Relaxed structures: SrAgIn

In SrAgIn, a fraction x of the Ag atoms was replaced by Cd. Every composition used one cell of 12 atoms with 4 of these sites, and the atoms and the lattice relaxed.

SrAgIn (Imm2), relaxed in N12 (VASP):
{"group": "Imm2", "cell": {"a": 4.979, "b": 7.88, "c": 8.264}, "sites": [["Ag", "4d", 0, 0.1914, 0.6148], ["In", "4d", 0, 0.3103, 0.2864], ["Sr", "2a", 0, 0, 0.0015], ["Sr", "2b", 0, 0.5, 0.8959]]}

SrAgIn (Imm2), relaxed in r2SCAN+SOC (our DFT code):
{"group": "Imm2", "cell": {"a": 4.972, "b": 7.99, "c": 8.306}, "sites": [["Ag", "4d", 0, 0.1964, 0.6144], ["In", "4d", 0, 0.3122, 0.2859], ["Sr", "2a", 0, 0, 0.0013], ["Sr", "2b", 0, 0.5, 0.8979]]}

SrAgIn (Imm2), relaxed in vdW-DF-cx (SIESTA):
{"group": "Imm2", "cell": {"a": 4.949, "b": 7.85, "c": 8.273}, "sites": [["Ag", "4d", 0, 0.1914, 0.6144], ["In", "4d", 0, 0.3092, 0.2867], ["Sr", "2a", 0, 0, 0.0009], ["Sr", "2b", 0, 0.5, 0.8967]]}

Sr4CdAg3In4 (Pm), relaxed in PBEsol (our DFT code):
{"group": "Pm", "cell": {"a": 7.883, "b": 4.929, "c": 8.314, "beta": 90.73}, "sites": [["Ag", "1a", 0.199, 0, 0.6118], ["Ag", "1b", 0.3034, 0.5, 0.1139], ["Ag", "1b", 0.6957, 0.5, 0.1164], ["Cd", "1a", 0.8098, 0, 0.6145], ["In", "1a", 0.3096, 0, 0.2861], ["In", "1a", 0.691, 0, 0.2818], ["In", "1b", 0.1873, 0.5, 0.7837], ["In", "1b", 0.8049, 0.5, 0.7934], ["Sr", "1a", 0.0008, 0, 0.0007], ["Sr", "1a", 0.4951, 0, 0.9066], ["Sr", "1b", 0.0044, 0.5, 0.3933], ["Sr", "1b", 0.4989, 0.5, 0.4974]]}

Sr2CdAgIn2 (Cm), relaxed in r2SCAN (our DFT code):
{"group": "Cm", "cell": {"a": 11.57, "b": 4.979, "c": 7.975, "beta": 132.09}, "sites": [["Ag", "2a", 0.1134, 0.5, 0.4052], ["Cd", "2a", 0.114, 0.5, 0.8152], ["In", "2a", 0.2793, 0, 0.5899], ["In", "2a", 0.2913, 0, 0.9862], ["Sr", "2a", 0.4072, 0.5, 0.4074], ["Sr", "2a", 0.4947, 0.5, 0.9959]]}

Sr2CdAgIn2 (Cm), relaxed in PBEsol (our DFT code):
{"group": "Cm", "cell": {"a": 11.401, "b": 4.932, "c": 7.867, "beta": 132.22}, "sites": [["Ag", "2a", 0.1136, 0.5, 0.4125], ["Cd", "2a", 0.1139, 0.5, 0.8073], ["In", "2a", 0.2792, 0, 0.5908], ["In", "2a", 0.2932, 0, 0.9884], ["Sr", "2a", 0.403, 0.5, 0.4034], ["Sr", "2a", 0.4969, 0.5, 0.9973]]}

Sr2CdAgIn2 (Cm), relaxed in N12 (VASP):
{"group": "Cm", "cell": {"a": 11.443, "b": 4.981, "c": 7.852, "beta": 131.85}, "sites": [["Ag", "2a", 0.1137, 0.5, 0.4137], ["Cd", "2a", 0.1137, 0.5, 0.8062], ["In", "2a", 0.279, 0, 0.5903], ["In", "2a", 0.294, 0, 0.9899], ["Sr", "2a", 0.4019, 0.5, 0.4023], ["Sr", "2a", 0.4975, 0.5, 0.9974]]}

Sr2CdAgIn2 (Cm), relaxed in r2SCAN+SOC (our DFT code):
{"group": "Cm", "cell": {"a": 11.565, "b": 4.975, "c": 7.979, "beta": 132.15}, "sites": [["Ag", "2a", 0.1134, 0.5, 0.4054], ["Cd", "2a", 0.1141, 0.5, 0.8149], ["In", "2a", 0.2793, 0, 0.5902], ["In", "2a", 0.2911, 0, 0.9858], ["Sr", "2a", 0.407, 0.5, 0.4072], ["Sr", "2a", 0.495, 0.5, 0.9963]]}

Sr2CdAgIn2 (Cm), relaxed in HSE06 (our DFT code):
{"group": "Cm", "cell": {"a": 11.629, "b": 5.008, "c": 8.014, "beta": 131.96}, "sites": [["Ag", "2a", 0.1129, 0.5, 0.4033], ["Cd", "2a", 0.1142, 0.5, 0.817], ["In", "2a", 0.2794, 0, 0.5906], ["In", "2a", 0.2908, 0, 0.985], ["Sr", "2a", 0.4078, 0.5, 0.4078], ["Sr", "2a", 0.4946, 0.5, 0.9961]]}

Sr2CdAgIn2 (Cm), relaxed in HSE12s (our DFT code):
{"group": "Cm", "cell": {"a": 11.651, "b": 5.021, "c": 8.031, "beta": 131.97}, "sites": [["Ag", "2a", 0.1129, 0.5, 0.4039], ["Cd", "2a", 0.1142, 0.5, 0.8167], ["In", "2a", 0.2797, 0, 0.5911], ["In", "2a", 0.2906, 0, 0.9844], ["Sr", "2a", 0.4074, 0.5, 0.4073], ["Sr", "2a", 0.495, 0.5, 0.9964]]}

Sr2CdAgIn2 (Cm), relaxed in vdW-DF-cx (SIESTA):
{"group": "Cm", "cell": {"a": 11.429, "b": 4.96, "c": 7.831, "beta": 131.86}, "sites": [["Ag", "2a", 0.114, 0.5, 0.4134], ["Cd", "2a", 0.1139, 0.5, 0.8062], ["In", "2a", 0.2795, 0, 0.5895], ["In", "2a", 0.2933, 0, 0.9909], ["Sr", "2a", 0.4027, 0.5, 0.403], ["Sr", "2a", 0.4964, 0.5, 0.9969]]}

Sr4Cd3AgIn4 (Pm), relaxed in PBEsol (our DFT code):
{"group": "Pm", "cell": {"a": 7.863, "b": 4.954, "c": 8.54, "beta": 90.54}, "sites": [["Ag", "1a", 0.2061, 0, 0.6137], ["Cd", "1a", 0.8016, 0, 0.6157], ["Cd", "1b", 0.2953, 0.5, 0.1121], ["Cd", "1b", 0.7043, 0.5, 0.1147], ["In", "1a", 0.3046, 0, 0.2902], ["In", "1a", 0.6961, 0, 0.2857], ["In", "1b", 0.1909, 0.5, 0.7789], ["In", "1b", 0.8025, 0.5, 0.7872], ["Sr", "1a", 0.0013, 0, 0.9898], ["Sr", "1a", 0.4941, 0, 0.9038], ["Sr", "1b", 0.0056, 0.5, 0.4142], ["Sr", "1b", 0.4979, 0.5, 0.4936]]}

SrCdIn (Imm2), relaxed in r2SCAN (our DFT code):
{"group": "Imm2", "cell": {"a": 5.05, "b": 7.996, "c": 8.679}, "sites": [["Cd", "4d", 0, 0.2081, 0.6144], ["In", "4d", 0, 0.3033, 0.2844], ["Sr", "2a", 0, 0, 0.9871], ["Sr", "2b", 0, 0.5, 0.915]]}

SrCdIn (Imm2), relaxed in PBEsol (our DFT code):
{"group": "Imm2", "cell": {"a": 5.001, "b": 7.874, "c": 8.559}, "sites": [["Cd", "4d", 0, 0.2039, 0.6144], ["In", "4d", 0, 0.3031, 0.285], ["Sr", "2a", 0, 0, 0.9885], ["Sr", "2b", 0, 0.5, 0.9125]]}

SrCdIn (Imm2), relaxed in N12 (VASP):
{"group": "Imm2", "cell": {"a": 5.061, "b": 7.815, "c": 8.65}, "sites": [["Cd", "4d", 0, 0.2045, 0.6147], ["In", "4d", 0, 0.3011, 0.285], ["Sr", "2a", 0, 0, 0.9872], ["Sr", "2b", 0, 0.5, 0.9133]]}

SrCdIn (Imm2), relaxed in r2SCAN+SOC (our DFT code):
{"group": "Imm2", "cell": {"a": 5.046, "b": 7.991, "c": 8.677}, "sites": [["Cd", "4d", 0, 0.2086, 0.6145], ["In", "4d", 0, 0.3034, 0.2843], ["Sr", "2a", 0, 0, 0.9869], ["Sr", "2b", 0, 0.5, 0.9152]]}

SrCdIn (Imm2), relaxed in HSE12s (our DFT code):
{"group": "Imm2", "cell": {"a": 5.095, "b": 8.033, "c": 8.74}, "sites": [["Cd", "4d", 0, 0.2114, 0.6146], ["In", "4d", 0, 0.3031, 0.2841], ["Sr", "2a", 0, 0, 0.9859], ["Sr", "2b", 0, 0.5, 0.9165]]}

SrCdIn (Imm2), relaxed in vdW-DF-cx (SIESTA):
{"group": "Imm2", "cell": {"a": 5.027, "b": 7.841, "c": 8.619}, "sites": [["Cd", "4d", 0, 0.2023, 0.6145], ["In", "4d", 0, 0.3015, 0.2854], ["Sr", "2a", 0, 0, 0.9887], ["Sr", "2b", 0, 0.5, 0.9114]]}
